Relaxed structures: TaCoNiAl

In TaCoNiAl, one Ta atom in 8 was replaced by Zr or Nb. All runs used one cell of 32 atoms, in which the atoms and the lattice relaxed.

TaCoNiAl (F-43m), relaxed in PBEsol:
{"group": "F-43m", "cell": {"a": 5.898}, "sites": [["Al", "4b", 0, 0, 0.5], ["Co", "4d", 0.25, 0.25, 0.75], ["Ni", "4c", 0.25, 0.25, 0.25], ["Ta", "4a", 0, 0, 0]]}

Zr substituting for Ta in TaCoNiAl (F-43m), 1 in 8, spin-polarized, relaxed in PBEsol:
{"group": "F-43m", "cell": {"a": 11.833}, "sites": [["Al", "4c", 0.25, 0.25, 0.25], ["Al", "4d", 0.25, 0.25, 0.75], ["Al", "24f", 0, 0, 0.2509], ["Co", "16e", 0.1252, 0.1252, 0.6252], ["Co", "16e", 0.129, 0.129, 0.129], ["Ni", "16e", 0.1246, 0.1246, 0.3754], ["Ni", "16e", 0.1287, 0.1287, 0.8713], ["Ta", "4b", 0, 0, 0.5], ["Ta", "24g", 0.0005, 0.25, 0.25], ["Zr", "4a", 0, 0, 0]]}

Nb substituting for Ta in TaCoNiAl (F-43m), 1 in 8, spin-polarized, relaxed in PBEsol:
{"group": "F-43m", "cell": {"a": 11.803}, "sites": [["Al", "4c", 0.25, 0.25, 0.25], ["Al", "4d", 0.25, 0.25, 0.75], ["Al", "24f", 0, 0, 0.2498], ["Co", "16e", 0.1246, 0.1246, 0.6246], ["Co", "16e", 0.1248, 0.1248, 0.1248], ["Nb", "4a", 0, 0, 0], ["Ni", "16e", 0.1247, 0.1247, 0.3753], ["Ni", "16e", 0.1259, 0.1259, 0.8741], ["Ta", "4b", 0, 0, 0.5], ["Ta", "24g", 0.0001, 0.25, 0.25]]}
